Trigonal Mg2GeO4 from first principles

Mg2GeO4 was modelled from Mg2SiO4 (P-3m1) by replacing Si by Ge.

The DFT code relaxed the cell in PBEsol, with the DFT code's soft PAW datasets, plane waves to 420 eV, Gaussian smearing of 0.02 eV. That geometry also served for the hybrid PBE0. A copy was also relaxed with the machine-learned potential MACE-MPA-0 and r2SCAN.

Computing times, on virtual CPUs of a shared Intel Xeon (Granite Rapids) server
Method | k-points | One run
PBEsol | 5×5×6 | 43 s on 1 CPU
r2SCAN | 5×5×6 | 31 s on 1 CPU
PBE0 | 3×3×3 | 3.5 min on 1 CPU
MACE-MPA-0 | n/a | under 1 s on 1 CPU
One run is the wall time to compute the 14-atom cell from scratch, at fixed geometry with those k-points, plus any analysis of its bands, orbitals and charges, which differs between methods.

Property | PBEsol | PBE0 | MACE-MPA-0 | r2SCAN
Band gap (eV) | 3.44 | 6.06 | n/a | 4.30
Formation energy (eV/atom) | −2.339 | n/a | −2.429 | −2.496
Volume per atom (Å³) | 11.05 | n/a | 11.39 | 10.98
Bulk modulus (GPa) | 113 | n/a | 108 | 120
Harmonic-mean electron mass (m_e) | 0.370 | n/a | n/a | 0.397
Harmonic-mean hole mass (m_e) | 5.39 | n/a | n/a | 8.62
Shear modulus (GPa) | 63 | n/a | 57 | 68
Highest TO phonon at Γ (cm⁻¹) | 776 | n/a | 735 | 802

In PBEsol the gap is direct; the valence edge is mainly O p.

At 0 K, PBEsol finds no imaginary vibration at the zone centre.

data_Mg2GeO4
_symmetry_space_group_name_H-M 'P-3m1'
_symmetry_Int_Tables_number 164
_cell_length_a 6.004
_cell_length_b 6.004
_cell_length_c 4.955
_cell_angle_alpha 90
_cell_angle_beta 90
_cell_angle_gamma 120
loop_
_atom_site_label
_atom_site_fract_x
_atom_site_fract_y
_atom_site_fract_z
O1 0.6667 0.3333 0.2892
O2 0.1814 0.3627 0.2311
Mg1 0 0.5 0.5
Mg2 0 0 0
Ge1 0.3333 0.6667 0.0622

Mg has 6 O at 2.02 to 2.21 Å; Ge has 4 O at 1.74 to 1.79 Å.